Relaxed structures: HfSiO4

One point defect at a time was put into HfSiO4: O vacancy; Si vacancy; Si-on-Hf antisite. The perfect cell has 36 atoms. Its lattice was held, and the atoms relaxed.

A neutral O vacancy in HfSiO4 (I41/amd), 36-atom cell, relaxed in PBE:
35
Lattice="0 6.6455 0 6.6455 0 0 -3.3228 -3.3228 -9.0212" pbc="T T T"
O -1.217 3.335 -8.62
O 1.217 3.335 -8.62
O -1.219 -0.033 -7.948
O 1.219 -0.033 -7.948
Hf 3.323 0.01 -7.522
Si 0 3.327 -7.518
O 3.323 -2.085 -7.097
O 3.323 2.117 -7.113
O 0 -2.104 -6.422
O 0 2.103 -6.436
Hf 0 0.005 -6.057
Si 3.323 3.334 -6.016
O 2.099 0.052 -5.579
O 4.547 0.052 -5.579
O 2.101 3.327 -4.923
O 4.545 3.327 -4.923
Si 3.323 0.058 -4.487
Hf 0 3.321 -4.51
O 0 -1.228 -4.088
O 0 1.232 -4.094
O 3.323 -1.192 -3.419
O 3.323 1.249 -3.327
Si 0 0.005 -3.012
Hf 3.323 3.365 -3.012
O 1.23 3.312 -2.583
O 5.415 3.312 -2.583
O 1.227 0.01 -1.914
O 5.419 0.01 -1.914
Hf 3.323 -0.057 -1.477
Si 0 3.324 -1.499
O 3.323 4.498 -1.098
O 0 2.098 -0.416
O 0 4.555 -0.419
Si 3.323 3.115 -0.097
Hf 0 0.007 -0.002
